Relaxed structures: FePO4

One point defect at a time was put into FePO4: O vacancy (site 1 of 4); H interstitial. The perfect cell has 36 atoms. Its lattice was held, and the atoms relaxed.

A neutral O vacancy (site 1 of 4) in FePO4 (P-1), 36-atom cell, spin-polarized, relaxed in r2SCAN:
35
Lattice="-3.5033 3.2691 -6.0788 4.8541 -1.7039 -6.077 -7.4462 -4.7924 -0.0861" pbc="T T T"
O 0.159 0.041 -11.329
Fe -4.42 -1.62 -10.954
O -5.832 -2.834 -10.66
P 0.194 1.396 -10.53
O -4.061 -1.203 -9.135
O 1.288 -1.217 -9.134
O -0.261 1.121 -9.101
O -0.824 -1.859 -7.933
O -6.066 -1.86 -7.76
P 0.655 -1.509 -7.783
P -4.594 -1.45 -7.732
Fe -7.37 -3.152 -7.394
Fe -2.026 -3.178 -7.404
O 1.416 -2.633 -7.069
O -3.749 -2.498 -6.999
O -9.099 -2.442 -7.026
O 0.695 -0.223 -6.872
O -4.504 -0.11 -6.914
O -1.301 -2.992 -5.376
O -6.906 -3.103 -5.344
O -2.222 -0.656 -5.255
O -7.572 -0.688 -5.222
O 2.718 -0.927 -5.144
Fe -3.985 -0.062 -4.85
Fe 1.006 -0.201 -4.813
P -1.202 -1.605 -4.566
P -6.756 -1.774 -4.51
O -5.271 -1.395 -4.494
O -6.06 -4.54 -3.107
O -7.298 -2.032 -3.112
O -1.686 -1.917 -3.134
P -6.438 -4.633 -1.635
O -0.484 -0.112 -1.403
Fe -1.664 -1.562 -1.276
O -6.169 -3.269 -0.901

A neutral O vacancy (site 1 of 4) in FePO4 (P-1), 36-atom cell, spin-polarized, relaxed in PBEsol:
35
Lattice="-3.4731 3.2793 -6.1364 4.9187 -1.5937 -6.1339 -7.6133 -4.9257 -0.0171" pbc="T T T"
Fe -4.499 -1.611 -11.005
O -5.924 -2.81 -10.746
P 0.281 1.506 -10.637
O -4.175 -1.226 -9.185
O 1.261 -1.163 -9.202
O -0.119 1.24 -9.181
O -0.812 -1.849 -7.935
P -4.649 -1.476 -7.751
P 0.67 -1.467 -7.825
O -6.121 -1.918 -7.724
Fe -7.434 -3.205 -7.403
Fe -2.026 -3.163 -7.437
O 1.484 -2.572 -7.127
O -9.178 -2.539 -7.063
O -3.753 -2.506 -7.041
O 0.7 -0.164 -6.917
O -4.552 -0.12 -6.947
O -1.322 -2.997 -5.396
O -6.978 -3.18 -5.341
O -2.283 -0.66 -5.258
O -4.675 1.728 -5.281
O 2.719 -0.853 -5.167
O -7.715 -0.775 -5.214
Fe 1.003 -0.151 -4.872
Fe -4.052 -0.091 -4.864
P -1.205 -1.584 -4.612
P -6.84 -1.832 -4.517
O -5.358 -1.407 -4.542
O -6.364 -4.708 -3.084
O -7.333 -2.102 -3.094
O -1.6 -1.88 -3.137
P -6.617 -4.759 -1.568
Fe -1.654 -1.578 -1.285
O -0.485 -0.113 -1.299
O -6.305 -3.377 -0.877

A neutral H interstitial in FePO4 (P-1), 36-atom cell, spin-polarized, relaxed in r2SCAN:
37
Lattice="-3.5033 3.2691 -6.0788 4.8541 -1.7039 -6.077 -7.4462 -4.7924 -0.0861" pbc="T T T"
Fe -4.362 -1.604 -11
O -5.644 -2.933 -10.651
P 0.346 1.483 -10.714
O -0.202 1.068 -9.278
O -4.009 -1.141 -9.187
H 0.241 0.14 -9.17
O 1.063 -1.079 -9.112
O -6.089 -1.802 -7.923
P -4.627 -1.405 -7.818
O -0.853 -1.865 -7.736
P 0.619 -1.467 -7.691
Fe -2.123 -3.189 -7.408
Fe -7.382 -3.039 -7.319
O 1.475 -2.551 -7.055
O -3.832 -2.469 -7.046
O -4.529 -0.077 -6.981
O -1.73 2.333 -7.015
O 0.72 -0.15 -6.854
O -1.591 -3.097 -5.359
O -4.613 1.863 -5.435
O -4.453 -5.482 -5.299
O -6.85 -3.026 -5.336
O -7.512 -0.627 -5.288
O -2.208 -0.653 -5.246
Fe -3.98 -0.033 -4.959
Fe 1.224 -0.05 -4.83
P -1.461 -1.772 -4.524
P -6.727 -1.694 -4.509
O 0.032 -1.445 -4.429
O -5.258 -1.322 -4.431
O -2.071 -2.028 -3.153
O -5.788 -4.361 -3.124
O -7.342 -1.949 -3.141
P -6.404 -4.603 -1.751
O -0.453 -0.129 -1.768
Fe -1.646 -1.53 -1.374
O -6.266 -3.285 -0.906

A neutral H interstitial in FePO4 (P-1), 36-atom cell, spin-polarized, relaxed in PBEsol:
37
Lattice="-3.4731 3.2793 -6.1364 4.9187 -1.5937 -6.1339 -7.6133 -4.9257 -0.0171" pbc="T T T"
Fe -4.445 -1.603 -11.057
P 0.419 1.576 -10.793
O -5.734 -2.928 -10.749
O -0.036 1.161 -9.329
O -4.113 -1.164 -9.233
O 1.027 -1.014 -9.184
H 0.43 0.153 -9.247
O -6.157 -1.842 -7.896
P -4.68 -1.431 -7.84
O -0.849 -1.849 -7.742
P 0.617 -1.414 -7.73
Fe -2.131 -3.169 -7.442
Fe -7.423 -3.094 -7.342
O -9.203 -2.538 -7.125
O -3.856 -2.488 -7.081
O 1.528 -2.468 -7.118
O -4.584 -0.09 -7.003
O 0.721 -0.071 -6.92
O -6.933 -3.096 -5.354
O -1.631 -3.088 -5.375
O -4.61 1.823 -5.45
O -4.631 -5.565 -5.255
O -7.639 -0.693 -5.283
O -2.314 -0.651 -5.246
Fe -4.085 -0.076 -4.99
Fe 1.215 -0.009 -4.865
P -6.821 -1.753 -4.521
P -1.501 -1.754 -4.545
O -5.342 -1.358 -4.477
O -0.01 -1.376 -4.507
O -5.98 -4.46 -3.096
O -7.39 -2.016 -3.128
O -2.055 -2.012 -3.143
P -6.537 -4.712 -1.693
O -0.415 -0.163 -1.716
Fe -1.643 -1.532 -1.362
O -6.403 -3.38 -0.86
